Y2Sb (P4/nmm)

The starting structure is a calculated one from the Open Quantum Materials Database.

Structure relaxed by r2SCAN in our DFT code. Relaxed separately: the hybrid HSE06 (our DFT code).

Computing times, on virtual CPUs of a shared AMD EPYC server
Method | k-points | One run
r2SCAN (our DFT code) | 9×9×5 | 31 s on 1 CPU
MS-PBEl (VASP) | 9×9×5 | not given
r2SCAN+SOC (our DFT code) | 9×9×5 | 82 s on 2 CPUs
HSE06 (our DFT code) | 7×7×4 | 42 s on 4 CPUs
HISS (our DFT code) | 7×7×4 | 45 s on 4 CPUs
One run is the wall time to compute the 6-atom cell from scratch, at fixed geometry with those k-points, plus any analysis of its bands, orbitals and charges, which differs between methods.

The plasma energy is the unscreened one, from the bands' slopes on the Fermi surface, which was sampled on a fine grid of its own, and not on the k-mesh. It is not the plasmon's energy, which is shifted by transitions between bands. Among metals that have been measured, Drude fits to optical data mostly come within 10% of such values for simple and noble metals. They are up to about 40% lower for transition metals and their compounds, and lower still for strongly correlated ones. The mean over directions is a root mean square, and can be far from the value in any one direction: here the values in the basal plane and along c differ by a factor of up to 2.7. The resistivity is only the part that phonons cause in a perfect, ordered crystal, by the Boltzmann equation with harmonic phonons and no thermal expansion. In tests, half of 74 compounds measured 1.1 to 2 times r2SCAN's value, or 1.2 to 2.1 times PBEsol's, in part from their defects. A quarter measured more, carbides often several times as much, and a few about a third less than was computed. The mean over directions is the inverse of the mean conductivity, and is near a polycrystal's value. HSE06 tends to make a metal's bands too wide and its moments too large, so a GGA is often nearer to measurement.

Property | r2SCAN | HSE06
Formation energy (eV/atom) | −0.990 | −0.994
Volume per atom (Å³) | 28.30 | 28.14
Resistivity from phonons at 300 K (mean over directions), in μΩ cm | 50.3 | n/a
Drude plasma energy (mean over directions), in eV | 2.94 | n/a

It has no band gap in r2SCAN, and the states at the Fermi level are mainly Y d. It has none in HSE06 or HISS either.

At 0 K, r2SCAN finds no imaginary vibration in a supercell of 108 atoms.

The crystal is tetragonal (P4/nmm). Its primitive cell in extended XYZ format, in Å:
6
Lattice="4.4822 0 0 0 4.4822 0 0 0 8.4513" pbc="T T T"
Y 0 0 0
Y 2.241 2.241 0
Y 2.241 0 2.971
Y 0 2.241 5.48
Sb 2.241 0 6.091
Sb 0 2.241 2.36